Relaxed structures: PdNb2S6

One point defect at a time was put into PdNb2S6: Pd-on-S antisite (site 2 of 3); Pd interstitial; H interstitial. The perfect cell has 27 atoms. Its lattice was held, and the atoms relaxed.

PdNb2S6 (C2/m), relaxed in r2SCAN+rVV10:
{"group": "C2/m", "cell": {"a": 11.893, "b": 3.278, "c": 9.973, "beta": 115.8}, "sites": [["Nb", "4i", 0.1842, 0.5, 0.2924], ["Pd", "2a", 0, 0, 0], ["S", "4i", 0.0115, 0, 0.2403], ["S", "4i", 0.16, 0.5, 0.5405], ["S", "4i", 0.2173, 0, 0.1261]]}

A neutral Pd-on-S antisite (site 2 of 3) in PdNb2S6 (C2/m), 27-atom cell, relaxed in r2SCAN+rVV10:
27
Lattice="5.9463 -4.9165 0.0455 5.9463 4.9165 0.0455 -4.4091 0 8.9454" pbc="T T T"
Pd 5.947 -1.666 0.045
Pd -0.004 0 0.009
Pd 5.947 1.666 0.045
S 7.97 -1.69 1.196
Pd 2.322 0 1.212
S 7.97 1.69 1.196
S -0.905 0 2.145
S 4.987 -1.6 2.179
S 4.987 1.6 2.179
Nb 0.845 -1.663 2.644
Nb 0.845 1.663 2.644
Nb 6.857 0 2.667
S 2.063 0 3.984
S 1.988 -3.285 4.148
S 1.988 3.285 4.148
S 5.452 -3.278 4.911
S 5.48 0 4.894
S 5.452 3.278 4.911
Nb 0.631 0 6.345
Nb 6.574 -1.624 6.43
Nb 6.574 1.624 6.43
S 2.449 -1.637 6.828
S 2.449 1.637 6.828
S 8.42 0 6.906
S -0.499 -1.606 7.87
S 5.407 0 7.864
S -0.499 1.606 7.87

A neutral Pd-on-S antisite (site 2 of 3) in PdNb2S6 (C2/m), 27-atom cell, relaxed in rVV10:
27
Lattice="5.9668 -4.9611 0.0466 5.9668 4.9611 0.0466 -4.4236 0 9.0688" pbc="T T T"
Pd 5.968 -1.685 0.046
Pd 0.001 0 0.006
Pd 5.968 1.685 0.046
S 8.021 -1.7 1.224
Pd 2.38 0 1.235
S 8.021 1.7 1.224
S 4.992 -1.615 2.215
S -0.916 0 2.175
S 4.992 1.615 2.215
Nb 0.851 -1.681 2.682
Nb 6.885 0 2.707
Nb 0.851 1.681 2.682
S 2.086 0 4.044
S 2.014 -3.315 4.207
S 2.014 3.315 4.207
S 5.45 -3.308 4.977
S 5.476 0 4.961
S 5.45 3.308 4.977
Nb 0.625 0 6.436
Nb 6.591 -1.639 6.519
Nb 6.591 1.639 6.519
S 2.467 -1.65 6.917
S 2.467 1.65 6.917
S 8.46 0 6.992
S -0.525 -1.623 7.971
S 5.399 0 7.963
S -0.525 1.623 7.971

A neutral Pd interstitial in PdNb2S6 (C2/m), 27-atom cell, relaxed in r2SCAN+rVV10:
{"group": "C2/m", "cell": {"a": 11.893, "b": 9.833, "c": 9.973, "beta": 115.8}, "sites": [["Nb", "4i", 0.1791, 0, 0.7919], ["Nb", "8j", 0.184, 0.3347, 0.787], ["Pd", "2b", 0, 0.5, 0], ["Pd", "2d", 0, 0.5, 0.5], ["Pd", "4h", 0, 0.1665, 0.5], ["S", "4i", 0.0127, 0.5, 0.7397], ["S", "4i", 0.1583, 0, 0.0456], ["S", "4i", 0.2186, 0.5, 0.6232], ["S", "8j", 0.0107, 0.1681, 0.7398], ["S", "8j", 0.1612, 0.3331, 0.0344], ["S", "8j", 0.2178, 0.1647, 0.6268]]}

A neutral Pd interstitial in PdNb2S6 (C2/m), 27-atom cell, relaxed in rVV10:
{"group": "C2/m", "cell": {"a": 11.934, "b": 9.922, "c": 10.09, "beta": 115.55}, "sites": [["Nb", "4i", 0.1786, 0, 0.7918], ["Nb", "8j", 0.1845, 0.3349, 0.7861], ["Pd", "2b", 0, 0.5, 0], ["Pd", "2d", 0, 0.5, 0.5], ["Pd", "4h", 0, 0.1664, 0.5], ["S", "4i", 0.0121, 0.5, 0.7396], ["S", "4i", 0.1562, 0, 0.0465], ["S", "4i", 0.2212, 0.5, 0.6232], ["S", "8j", 0.0097, 0.1683, 0.7402], ["S", "8j", 0.1615, 0.3325, 0.034], ["S", "8j", 0.2203, 0.1644, 0.6277]]}

A neutral H interstitial in PdNb2S6 (C2/m), 27-atom cell, relaxed in r2SCAN+rVV10:
28
Lattice="5.9463 -4.9165 0.0455 5.9463 4.9165 0.0455 -4.4091 0 8.9454" pbc="T T T"
Pd 5.94 -4.873 0.075
Pd 5.94 -1.593 0.075
Pd 5.945 1.683 0.064
S 7.977 -1.602 1.21
S 2.031 0.051 1.164
S 7.965 1.683 1.238
S 5 -1.607 2.213
S -0.947 0.057 2.167
S 5.017 1.683 2.215
Nb 0.854 -1.546 2.619
Nb 0.902 1.683 2.639
Nb 6.801 -0.004 2.664
S 2.024 0.035 4.136
S 2.024 3.331 4.136
S 1.932 -3.233 4.214
H 3.309 -3.233 4.203
S 5.486 -3.233 4.912
S 5.465 0.052 4.935
S 5.465 3.314 4.935
Nb 6.599 -1.591 6.434
Nb 0.653 0.041 6.389
Nb 6.584 1.683 6.487
S 2.464 -1.593 6.882
S 8.41 0.043 6.927
S 2.467 1.683 6.858
S -0.499 -1.583 7.876
S 5.447 0.033 7.922
S -0.489 1.683 7.852

A neutral H interstitial in PdNb2S6 (C2/m), 27-atom cell, relaxed in rVV10:
28
Lattice="5.9668 -4.9611 0.0466 5.9668 4.9611 0.0466 -4.4236 0 9.0688" pbc="T T T"
Pd 5.962 -4.918 0.076
Pd 5.962 -1.607 0.076
Pd 5.962 1.698 0.064
S 8.034 -1.615 1.233
S 2.067 0.051 1.186
S 8.015 1.698 1.261
S 5.008 -1.623 2.248
S -0.959 0.059 2.202
S 5.023 1.698 2.25
Nb 0.862 -1.558 2.654
Nb 6.829 -0.006 2.7
Nb 0.915 1.698 2.674
S 2.052 0.035 4.195
S 2.052 3.362 4.195
S 1.946 -3.263 4.275
H 3.333 -3.263 4.282
S 5.493 -3.263 4.976
S 5.461 0.051 5.001
S 5.461 3.345 5.001
Nb 6.616 -1.605 6.523
Nb 0.649 0.04 6.477
Nb 6.598 1.698 6.577
S 2.486 1.698 6.946
S 2.483 -1.607 6.972
S 8.449 0.043 7.019
S -0.526 -1.598 7.979
S 5.441 0.034 8.025
S -0.519 1.698 7.95
